Relaxed structures: LaZn2In

In LaZn2In, a fraction x of the In atoms was replaced by Ga. Every composition used one cell of 16 atoms with 4 of these sites, and the atoms and the lattice relaxed.

LaZn2In (Pmma), relaxed in PBEsol (VASP):
{"group": "Pmma", "cell": {"a": 5.28, "b": 4.259, "c": 7.661}, "sites": [["In", "2f", 0.25, 0.5, 0.6534], ["La", "2e", 0.25, 0, 0.3033], ["Zn", "2b", 0, 0.5, 0], ["Zn", "2e", 0.25, 0, 0.9036]]}

La4Zn8In3Ga (Fmm2), relaxed in PBEsol (VASP):
{"group": "Fmm2", "cell": {"a": 8.443, "b": 10.573, "c": 15.145}, "sites": [["Ga", "4a", 0, 0, 0.4615], ["In", "4a", 0, 0, 0.9511], ["In", "8c", 0, 0.2435, 0.7967], ["La", "8b", 0.25, 0.25, 0.4713], ["La", "8d", 0.24, 0, 0.2802], ["Zn", "8b", 0.25, 0.25, 0.1735], ["Zn", "8c", 0, 0.1244, 0.1241], ["Zn", "8c", 0, 0.1252, 0.6234], ["Zn", "8d", 0.2475, 0, 0.5746]]}

La2Zn4InGa (Pmm2), relaxed in r2SCAN (VASP):
{"group": "Pmm2", "cell": {"a": 4.198, "b": 5.377, "c": 7.585}, "sites": [["Ga", "1a", 0, 0, 0.3203], ["In", "1b", 0, 0.5, 0.6668], ["La", "1c", 0.5, 0, 0.6801], ["La", "1d", 0.5, 0.5, 0.3134], ["Zn", "1c", 0.5, 0, 0.1054], ["Zn", "1d", 0.5, 0.5, 0.9053], ["Zn", "2g", 0, 0.2483, 0.0044]]}

La2Zn4InGa (Pmm2), relaxed in PBEsol (VASP):
{"group": "Pmm2", "cell": {"a": 4.182, "b": 5.291, "c": 7.486}, "sites": [["Ga", "1c", 0.5, 0, 0.3292], ["In", "1d", 0.5, 0.5, 0.6592], ["La", "1a", 0, 0, 0.6826], ["La", "1b", 0, 0.5, 0.3111], ["Zn", "1a", 0, 0, 0.1066], ["Zn", "1b", 0, 0.5, 0.9028], ["Zn", "2h", 0.5, 0.2485, 0.0043]]}

La4Zn8InGa3 (Fmm2), relaxed in PBEsol (VASP):
{"group": "Fmm2", "cell": {"a": 8.288, "b": 10.589, "c": 14.754}, "sites": [["Ga", "4a", 0, 0, 0.5366], ["Ga", "8c", 0, 0.2441, 0.211], ["In", "4a", 0, 0, 0.047], ["La", "8b", 0.25, 0.25, 0.0358], ["La", "8d", 0.2395, 0, 0.7159], ["Zn", "8b", 0.25, 0.25, 0.3206], ["Zn", "8c", 0, 0.1254, 0.874], ["Zn", "8c", 0, 0.1257, 0.3741], ["Zn", "8d", 0.2475, 0, 0.4267]]}

LaZn2Ga (Pmma), relaxed in r2SCAN (VASP):
{"group": "Pmma", "cell": {"a": 5.36, "b": 4.122, "c": 7.379}, "sites": [["Ga", "2f", 0.25, 0.5, 0.6807], ["La", "2e", 0.25, 0, 0.3266], ["Zn", "2b", 0, 0.5, 0], ["Zn", "2e", 0.25, 0, 0.8925]]}

LaZn2Ga (Pmma), relaxed in PBEsol (VASP):
{"group": "Pmma", "cell": {"a": 5.295, "b": 4.102, "c": 7.281}, "sites": [["Ga", "2f", 0.25, 0.5, 0.6737], ["La", "2e", 0.25, 0, 0.3252], ["Zn", "2b", 0, 0.5, 0], ["Zn", "2e", 0.25, 0, 0.8901]]}
